HfVBr6 (P-31m)

The starting structure is a calculated one, made by putting other elements into a structure from the Materials Project or the Crystallography Open Database and relaxing it with the learned potential PET-OMat.

How was it computed?
We optimised the atoms and lattice with plane-wave r2SCAN+D3(BJ) in our DFT code, keeping the symmetry. For comparison we relaxed it with the hybrid HSE06+D3(BJ) (our DFT code) and rVV10 (our DFT code).

Computing times, on virtual CPUs of a shared AMD EPYC server
Method | k-points | One run
r2SCAN+D3(BJ) (our DFT code) | 4×4×2 | 58 s on 2 CPUs
rVV10 (our DFT code) | 4×4×2 | 37 s on 2 CPUs
revTPSS (VASP) | 4×4×2 | not given
HISS (our DFT code) | 3×3×1 | 88 s on 2 CPUs
HSE06+D3(BJ) (our DFT code) | 3×3×2 | 72 s on 4 CPUs
PBEsol+DMFT (w2dynamics) | 6×6×6 | not given
One run is the wall time to compute the 16-atom cell from scratch, at fixed geometry with those k-points, plus any analysis of its bands, orbitals and charges, which differs between methods. Semilocal runs correct the energies, forces and stresses of HSE06+D3(BJ) (our DFT code) for a coarse k-mesh, and a single run's time leaves them out. DMFT's k-points and times are for primitive cells, which can have fewer atoms, and one run covers its bands and all the iterations of its loop.

The formation energy's elemental references include the Br2 molecule. HSE06+D3(BJ) (our DFT code): In tests on layered crystals, this functional made a layer's own lattice about 1% too small, and put the layers about 3% too close. The HSE06+D3(BJ) k-mesh is coarse, which can put its gap about 0.05 eV off. Bulk HfVBr6 was computed with one antiparallel order, which can lower its symmetry. At its relaxed geometry under rVV10, the parallel order ends about 60 meV per magnetic atom higher, and no other order was tried.

Where are the atoms?
{"space_group": "P-31m (No. 162)", "abc_angstrom": [6.628, 6.628, 6.339], "angles": [90, 90, 120], "sites": [["V", "1b", 0, 0, 0.5], ["Br", "6k", 0, 0.3138, 0.25], ["Hf", "1a", 0, 0, 0]]}

What does the calculation predict?
Band gap (eV): r2SCAN+D3(BJ) gives 1.48, HSE06+D3(BJ) gives 2.75, rVV10 gives 0.70
Formation energy (eV/atom): r2SCAN+D3(BJ) gives −1.668, HSE06+D3(BJ) gives −1.702, rVV10 gives −1.468
Volume per atom (Å³): r2SCAN+D3(BJ) gives 30.14, HSE06+D3(BJ) gives 28.87, rVV10 gives 29.72
Bulk modulus (GPa): HSE06+D3(BJ) gives 16, rVV10 gives 17

In r2SCAN+D3(BJ) the gap is nearly direct; the valence edge is mainly V d; the conduction edge is mainly Hf d and V d. The hybrid HISS in our DFT code disagrees on the band gap, giving 3.59 eV. Dynamical mean-field theory (PBEsol+DMFT in w2dynamics; U = 5.8 eV and J = 0.64 eV on V d; a static U of 3 eV on Br p) describes the paramagnet at 600 K. Such results depend on U and J, and a gap is typically 0.6 eV off. The paramagnet is an insulator, whose states are 79% V d just below the gap and 28% just above. It has a gap of about 1.8 eV and unscreened d moments of up to 2.9 μB.

What is known of its stability?
At 0 K, r2SCAN+D3(BJ) finds no imaginary vibration at the zone centre.